Computed properties of SrScS2F (P4/mmm)

SrScS2F was modelled from SrScSe2F (P4/mmm) by replacing Se by S.

How was it computed?
Structure relaxed by HSE06 in the program VASP. Relaxed separately: r2SCAN (VASP), the machine-learned potential SevenNet-l3i5 and rSCAN (GPAW).

Computing times, on virtual CPUs of a shared AMD EPYC server
Method | k-points | One run
HSE06 (VASP) | 4×4×5 | not given
r2SCAN (VASP) | 5×5×6 | not given
rSCAN (GPAW) | 5×5×6 | 93 s on 2 CPUs
MVS (VASP) | 5×5×6 | not given
CAM-B3LYP (VASP) | 3×3×4 | not given
SevenNet-l3i5 | n/a | under 1 s on 1 CPU
One run is the wall time to compute the 5-atom cell from scratch, at fixed geometry with those k-points, plus any analysis of its bands, orbitals and charges, which differs between methods. Semilocal runs correct the energies, forces and stresses of HSE06 (VASP) for a coarse k-mesh, and a single run's time leaves them out.

The formation energy's elemental references include the S8 molecule.

Where are the atoms?
The crystal is tetragonal, P4/mmm (No. 123), with a = 5.048 Å, c = 4.066 Å. Its sites are F 1c (1/2, 1/2, 0); Sc 1d (1/2, 1/2, 1/2); S 2e (0, 1/2, 1/2); Sr 1a (0, 0, 0).

What is known of its stability?
At 0 K, PBEsol in the program VASP finds it unstable, with imaginary vibration at the zone centre (down to 48i cm⁻¹), though PBEsol in the program ABINIT finds no imaginary vibration at the zone centre.

What does the calculation predict?
Property | Method and value
Band gap (eV) | HSE06 gives 2.21, r2SCAN gives 1.59, rSCAN gives 1.57
Formation energy (eV/atom) | HSE06 gives −2.718, r2SCAN gives −2.840, SevenNet-l3i5 gives −2.511
Volume per atom (Å³) | HSE06 gives 20.72, r2SCAN gives 20.77, SevenNet-l3i5 gives 21.08, rSCAN gives 20.58
Bulk modulus (GPa) | SevenNet-l3i5 gives 67
Harmonic-mean electron mass (m_e) | r2SCAN gives 0.385
Harmonic-mean hole mass (m_e) | r2SCAN gives 0.52

In HSE06 the gap is indirect; the conduction edge is mainly Sc d. CAM-B3LYP typically makes a semiconductor's gap 2.5 eV too wide. The hybrid CAM-B3LYP in the program VASP disagrees on the band gap, giving 5.06 eV. LDA in the program Quantum ESPRESSO disagrees on the band gap, giving 0.98 eV.